Relaxed structures: ReO3

Biaxial strain was applied to ReO3 in the (001) plane. Positive strain is tensile. The atoms and the rest of the lattice relaxed, so that the only stress is the imposed one.

ReO3 (Pm-3m), -2.4% biaxial strain in the (001) plane, relaxed in PBEsol (our DFT code):
{"group": "P4/mmm", "cell": {"a": 3.657, "c": 3.763}, "sites": [["O", "1b", 0, 0, 0.5], ["O", "2f", 0, 0.5, 0], ["Re", "1a", 0, 0, 0]]}

ReO3 (Pm-3m), -2.4% biaxial strain in the (001) plane, relaxed in PBE (SIESTA):
{"group": "P4/mmm", "cell": {"a": 3.692, "c": 3.797}, "sites": [["O", "1b", 0, 0, 0.5], ["O", "2f", 0, 0.5, 0], ["Re", "1a", 0, 0, 0]]}

ReO3 (Pm-3m), -1.2% biaxial strain in the (001) plane, relaxed in PBEsol (our DFT code):
{"group": "P4/mmm", "cell": {"a": 3.702, "c": 3.755}, "sites": [["O", "1b", 0, 0, 0.5], ["O", "2f", 0, 0.5, 0], ["Re", "1a", 0, 0, 0]]}

ReO3 (Pm-3m), -1.2% biaxial strain in the (001) plane, relaxed in PBE (SIESTA):
{"group": "P4/mmm", "cell": {"a": 3.737, "c": 3.79}, "sites": [["O", "1b", 0, 0, 0.5], ["O", "2f", 0, 0.5, 0], ["Re", "1a", 0, 0, 0]]}

ReO3 (Pm-3m), +1.2% biaxial strain in the (001) plane, relaxed in PBEsol (our DFT code):
{"group": "P4/mmm", "cell": {"a": 3.792, "c": 3.739}, "sites": [["O", "1b", 0, 0, 0.5], ["O", "2f", 0, 0.5, 0], ["Re", "1a", 0, 0, 0]]}

ReO3 (Pm-3m), +1.2% biaxial strain in the (001) plane, relaxed in PBE (SIESTA):
{"group": "P4/mmm", "cell": {"a": 3.828, "c": 3.775}, "sites": [["O", "1b", 0, 0, 0.5], ["O", "2f", 0, 0.5, 0], ["Re", "1a", 0, 0, 0]]}

ReO3 (Pm-3m), +2.4% biaxial strain in the (001) plane, relaxed in PBEsol (our DFT code):
{"group": "P4/mmm", "cell": {"a": 3.837, "c": 3.733}, "sites": [["O", "1b", 0, 0, 0.5], ["O", "2f", 0, 0.5, 0], ["Re", "1a", 0, 0, 0]]}

ReO3 (Pm-3m), +2.4% biaxial strain in the (001) plane, relaxed in rev-vdW-DF2 (VASP):
{"group": "P4/mmm", "cell": {"a": 3.875, "c": 3.769}, "sites": [["O", "1b", 0, 0, 0.5], ["O", "2f", 0, 0.5, 0], ["Re", "1a", 0, 0, 0]]}

ReO3 (Pm-3m), +2.4% biaxial strain in the (001) plane, relaxed in r2SCAN (our DFT code):
{"group": "P4/mmm", "cell": {"a": 3.836, "c": 3.731}, "sites": [["O", "1b", 0, 0, 0.5], ["O", "2f", 0, 0.5, 0], ["Re", "1a", 0, 0, 0]]}

ReO3 (Pm-3m), +2.4% biaxial strain in the (001) plane, relaxed in PBE (SIESTA):
{"group": "P4/mmm", "cell": {"a": 3.873, "c": 3.769}, "sites": [["O", "1b", 0, 0, 0.5], ["O", "2f", 0, 0.5, 0], ["Re", "1a", 0, 0, 0]]}

ReO3 (Pm-3m), +2.4% biaxial strain in the (001) plane, other dimensions held, relaxed in PBEsol (our DFT code):
{"group": "P4/mmm", "cell": {"a": 3.837, "c": 3.747}, "sites": [["O", "1b", 0, 0, 0.5], ["O", "2f", 0, 0.5, 0], ["Re", "1a", 0, 0, 0]]}

ReO3 (Pm-3m), +2.4% biaxial strain in the (001) plane, other dimensions held, relaxed in PBE (SIESTA):
{"group": "P4/mmm", "cell": {"a": 3.873, "c": 3.782}, "sites": [["O", "1b", 0, 0, 0.5], ["O", "2f", 0, 0.5, 0], ["Re", "1a", 0, 0, 0]]}
